Relaxed structures: Sr2Ga2Bi

Biaxial strain was applied to Sr2Ga2Bi in the (001) plane. Positive strain is tensile. Indices refer to the conventional cell of the ordered crystal (Cmmm). The atoms and the rest of the lattice relaxed, so that the only stress is the imposed one.

Sr2Ga2Bi (Cmmm), relaxed in r2SCAN+SOC:
{"group": "Cmmm", "cell": {"a": 4.323, "b": 15.058, "c": 4.533}, "sites": [["Bi", "2c", 0, 0.5, 0.5], ["Ga", "4j", 0, 0.2896, 0.5], ["Sr", "4i", 0, 0.1228, 0]]}

Sr2Ga2Bi (Cmmm), relaxed in HSE06:
{"group": "Cmmm", "cell": {"a": 4.348, "b": 14.831, "c": 4.597}, "sites": [["Bi", "2c", 0, 0.5, 0.5], ["Ga", "4j", 0, 0.2909, 0.5], ["Sr", "4i", 0, 0.1222, 0]]}

Sr2Ga2Bi (Cmmm), relaxed in HSEsol+SOC:
{"group": "Cmmm", "cell": {"a": 4.298, "b": 14.757, "c": 4.514}, "sites": [["Bi", "2c", 0, 0.5, 0.5], ["Ga", "4j", 0, 0.2901, 0.5], ["Sr", "4i", 0, 0.1222, 0]]}

Sr2Ga2Bi (Cmmm), +1% biaxial strain in the (001) plane, relaxed in r2SCAN:
{"group": "Cmmm", "cell": {"a": 4.354, "b": 15.066, "c": 4.543}, "sites": [["Bi", "2c", 0, 0.5, 0.5], ["Ga", "4j", 0, 0.29, 0.5], ["Sr", "4i", 0, 0.1223, 0]]}

Sr2Ga2Bi (Cmmm), +1% biaxial strain in the (001) plane, relaxed in PBEsol:
{"group": "Cmmm", "cell": {"a": 4.33, "b": 14.891, "c": 4.455}, "sites": [["Bi", "2c", 0, 0.5, 0.5], ["Ga", "4j", 0, 0.2918, 0.5], ["Sr", "4i", 0, 0.1224, 0]]}

Sr2Ga2Bi (Cmmm), +1% biaxial strain in the (001) plane, relaxed in r2SCAN+SOC:
{"group": "Cmmm", "cell": {"a": 4.366, "b": 15.209, "c": 4.489}, "sites": [["Bi", "2c", 0, 0.5, 0.5], ["Ga", "4j", 0, 0.2893, 0.5], ["Sr", "4i", 0, 0.1221, 0]]}

Sr2Ga2Bi (Cmmm), +1% biaxial strain in the (001) plane, relaxed in HSE06:
{"group": "Cmmm", "cell": {"a": 4.393, "b": 14.971, "c": 4.542}, "sites": [["Bi", "2c", 0, 0.5, 0.5], ["Ga", "4j", 0, 0.2906, 0.5], ["Sr", "4i", 0, 0.1207, 0]]}

Sr2Ga2Bi (Cmmm), +1% biaxial strain in the (001) plane, relaxed in HSEsol+SOC:
{"group": "Cmmm", "cell": {"a": 4.342, "b": 14.905, "c": 4.476}, "sites": [["Bi", "2c", 0, 0.5, 0.5], ["Ga", "4j", 0, 0.2899, 0.5], ["Sr", "4i", 0, 0.1216, 0]]}

Sr2Ga2Bi (Cmmm), +2% biaxial strain in the (001) plane, relaxed in r2SCAN:
{"group": "Cmmm", "cell": {"a": 4.397, "b": 15.215, "c": 4.504}, "sites": [["Bi", "2c", 0, 0.5, 0.5], ["Ga", "4j", 0, 0.2898, 0.5], ["Sr", "4i", 0, 0.1214, 0]]}

Sr2Ga2Bi (Cmmm), +2% biaxial strain in the (001) plane, relaxed in PBEsol:
{"group": "Cmmm", "cell": {"a": 4.373, "b": 15.038, "c": 4.369}, "sites": [["Bi", "2c", 0, 0.5, 0.5], ["Ga", "4j", 0, 0.2921, 0.5], ["Sr", "4i", 0, 0.1208, 0]]}

Sr2Ga2Bi (Cmmm), +2% biaxial strain in the (001) plane, relaxed in r2SCAN+SOC:
{"group": "Cmmm", "cell": {"a": 4.409, "b": 15.359, "c": 4.439}, "sites": [["Bi", "2c", 0, 0.5, 0.5], ["Ga", "4j", 0, 0.2893, 0.5], ["Sr", "4i", 0, 0.1215, 0]]}

Sr2Ga2Bi (Cmmm), +2% biaxial strain in the (001) plane, relaxed in HSE06:
{"group": "Cmmm", "cell": {"a": 4.436, "b": 15.119, "c": 4.505}, "sites": [["Bi", "2c", 0, 0.5, 0.5], ["Ga", "4j", 0, 0.2904, 0.5], ["Sr", "4i", 0, 0.1199, 0]]}

Sr2Ga2Bi (Cmmm), +2% biaxial strain in the (001) plane, relaxed in HSEsol+SOC:
{"group": "Cmmm", "cell": {"a": 4.385, "b": 15.053, "c": 4.433}, "sites": [["Bi", "2c", 0, 0.5, 0.5], ["Ga", "4j", 0, 0.2896, 0.5], ["Sr", "4i", 0, 0.1208, 0]]}

Sr2Ga2Bi (Cmmm), +3% biaxial strain in the (001) plane, relaxed in r2SCAN:
{"group": "Cmmm", "cell": {"a": 4.44, "b": 15.365, "c": 4.437}, "sites": [["Bi", "2c", 0, 0.5, 0.5], ["Ga", "4j", 0, 0.29, 0.5], ["Sr", "4i", 0, 0.1201, 0]]}

Sr2Ga2Bi (Cmmm), +3% biaxial strain in the (001) plane, relaxed in PBEsol:
{"group": "Cmmm", "cell": {"a": 4.416, "b": 15.185, "c": 4.244}, "sites": [["Bi", "2c", 0, 0.5, 0.5], ["Ga", "4j", 0, 0.2919, 0.5], ["Sr", "4i", 0, 0.1202, 0]]}

Sr2Ga2Bi (Cmmm), +3% biaxial strain in the (001) plane, relaxed in r2SCAN+SOC:
{"group": "Cmmm", "cell": {"a": 4.452, "b": 15.51, "c": 4.376}, "sites": [["Bi", "2c", 0, 0.5, 0.5], ["Ga", "4j", 0, 0.2893, 0.5], ["Sr", "4i", 0, 0.1209, 0]]}

Sr2Ga2Bi (Cmmm), +3% biaxial strain in the (001) plane, relaxed in HSE06:
{"group": "Cmmm", "cell": {"a": 4.48, "b": 15.268, "c": 4.423}, "sites": [["Bi", "2c", 0, 0.5, 0.5], ["Ga", "4j", 0, 0.2911, 0.5], ["Sr", "4i", 0, 0.1186, 0]]}

Sr2Ga2Bi (Cmmm), +3% biaxial strain in the (001) plane, relaxed in HSEsol+SOC:
{"group": "Cmmm", "cell": {"a": 4.428, "b": 15.201, "c": 4.325}, "sites": [["Bi", "2c", 0, 0.5, 0.5], ["Ga", "4j", 0, 0.2903, 0.5], ["Sr", "4i", 0, 0.1192, 0]]}

Sr2Ga2Bi (Cmmm), +3% biaxial strain in the (001) plane, other dimensions held, relaxed in r2SCAN:
{"group": "Cmmm", "cell": {"a": 4.44, "b": 15.365, "c": 4.578}, "sites": [["Bi", "2c", 0, 0.5, 0.5], ["Ga", "4j", 0, 0.2895, 0.5], ["Sr", "4i", 0, 0.1222, 0]]}

Sr2Ga2Bi (Cmmm), +3% biaxial strain in the (001) plane, other dimensions held, relaxed in PBEsol:
{"group": "Cmmm", "cell": {"a": 4.416, "b": 15.185, "c": 4.497}, "sites": [["Bi", "2c", 0, 0.5, 0.5], ["Ga", "4j", 0, 0.2915, 0.5], ["Sr", "4i", 0, 0.1225, 0]]}

Sr2Ga2Bi (Cmmm), +3% biaxial strain in the (001) plane, other dimensions held, relaxed in r2SCAN+SOC:
{"group": "Cmmm", "cell": {"a": 4.452, "b": 15.51, "c": 4.533}, "sites": [["Bi", "2c", 0, 0.5, 0.5], ["Ga", "4j", 0, 0.2888, 0.5], ["Sr", "4i", 0, 0.1225, 0]]}

Sr2Ga2Bi (Cmmm), +3% biaxial strain in the (001) plane, other dimensions held, relaxed in HSE06:
{"group": "Cmmm", "cell": {"a": 4.48, "b": 15.268, "c": 4.598}, "sites": [["Bi", "2c", 0, 0.5, 0.5], ["Ga", "4j", 0, 0.2902, 0.5], ["Sr", "4i", 0, 0.1208, 0]]}

Sr2Ga2Bi (Cmmm), +3% biaxial strain in the (001) plane, other dimensions held, relaxed in HSEsol+SOC:
{"group": "Cmmm", "cell": {"a": 4.428, "b": 15.201, "c": 4.514}, "sites": [["Bi", "2c", 0, 0.5, 0.5], ["Ga", "4j", 0, 0.2893, 0.5], ["Sr", "4i", 0, 0.1218, 0]]}
